Crystal record: WRuNiSi3 (R3m)

The starting structure is that of NiSi2 (Fm-3m), with 1/4 of the Si replaced by W and 1/2 of the Ni replaced by Ru in one ordered arrangement.

Method
Structure relaxed by r2SCAN in the program VASP. Also run on that structure: the hybrid HSE06 (VASP) and RPA@r2SCAN (VASP). Relaxed separately: PBEsol (VASP).

Computing times, on virtual CPUs of a shared AMD EPYC server
Method | k-points | One run
r2SCAN (VASP) | 11×11×11 | not given
r2SCAN (GPAW) | 11×11×11 | 8.1 min on 8 CPUs
PBEsol (VASP) | 11×11×11 | not given
MN15-L (VASP) | 11×11×11 | not given
LAK (VASP) | 11×11×11 | not given
HSE06 (VASP) | 10×10×10 | not given
RPA@r2SCAN (VASP) | n/a | not given
PBEsol+DMFT (w2dynamics) | 10×10×10 | not given
One run is the wall time to compute the 6-atom cell from scratch, at fixed geometry with those k-points, plus any analysis of its bands, orbitals and charges, which differs between methods. HSE06 (VASP) takes its exact exchange from every second k-point along each axis. The RPA's time for a cell covers about twenty starts of its program, on the primitive cell and several k-meshes, which count as one run. DMFT's k-points and times are for primitive cells, which can have fewer atoms, and one run covers its bands and all the iterations of its loop.

The properties listed below are for a state with no moment on Ni. Spin-orbit coupling is left out of the properties listed below, though the crystal holds W. The RPA's numerical error is about 5 meV per atom in a crystal with a clear gap and 15 in one without, or at times three times that, so it doesn't resolve smaller differences. Its formation energies count from magnetic elements whose own energies can be 0.1 to 0.2 eV per atom off.

Structure
The crystal is trigonal (R3m). Its primitive cell in extended XYZ format, in Å:
6
Lattice="-3.9003 0 0 1.9501 -3.3777 0 1.9501 1.1259 6.6849" pbc="T T T"
Si -1.95 -1.126 0.942
Si 0 -2.252 4.198
Si 1.95 -1.126 5.755
Ni -1.95 -1.126 3.337
Ru 0 -2.252 6.667
W 0 0 2.498

Stability
At 0 K, the machine-learned potential PET-OMat-S finds no imaginary vibration in a supercell of 24 atoms.

Properties
Property | Method and value
Band gap (eV) | r2SCAN gives 0.22, HSE06 gives 0.43, PBEsol gives 0.14
Formation energy (eV/atom) | r2SCAN gives −0.162, PBEsol gives −0.213, RPA@r2SCAN gives −0.071
Volume per atom (Å³) | r2SCAN gives 14.68, PBEsol gives 14.58

Dynamical mean-field theory (PBEsol+DMFT in w2dynamics; U = 8.5 eV and J = 0.93 eV on Ni d; U = 4.7 eV and J = 0.62 eV on Ru d) describes the paramagnet at 600 K. Such results depend on U and J. The paramagnet is a semimetal, or has a gap too narrow to survive at this temperature. It has no large unscreened d moment.